Relaxed structures: MgMn2Se4

In MgMn2Se4, the spins of the Mn atoms were started parallel, alternating in sign from one plane of Mn to the next, or absent. Indices refer to the conventional cell of the ordered crystal (Fd-3m). The atoms, the lattice and the sizes of the moments relaxed in each state.

MgMn2Se4 (Fd-3m), spins ferromagnetic, relaxed in LDA (VASP):
{"group": "Fd-3m", "origin": 2, "cell": {"a": 10.299}, "sites": [["Mg", "8b", 0.125, 0.125, 0.625], ["Mn", "16c", 0, 0, 0], ["Se", "32e", 0.0149, 0.0149, 0.2351]]}

MgMn2Se4 (started in Fd-3m), spins alternating (001) planes, relaxed in LDA (VASP):
{"group": "I4_1/amd", "origin": 2, "cell": {"a": 7.326, "c": 10.395}, "sites": [["Mg", "4b", 0, 0.25, 0.375], ["Mn", "8c", 0, 0, 0], ["Se", "16h", 0, 0.0269, 0.767]]}

MgMn2Se4 (Fd-3m), no spin, relaxed in LDA (VASP):
{"group": "Fd-3m", "origin": 2, "cell": {"a": 10.207}, "sites": [["Mg", "8a", 0.125, 0.125, 0.125], ["Mn", "16d", 0, 0, 0.5], ["Se", "32e", 0.0158, 0.0158, 0.7342]]}
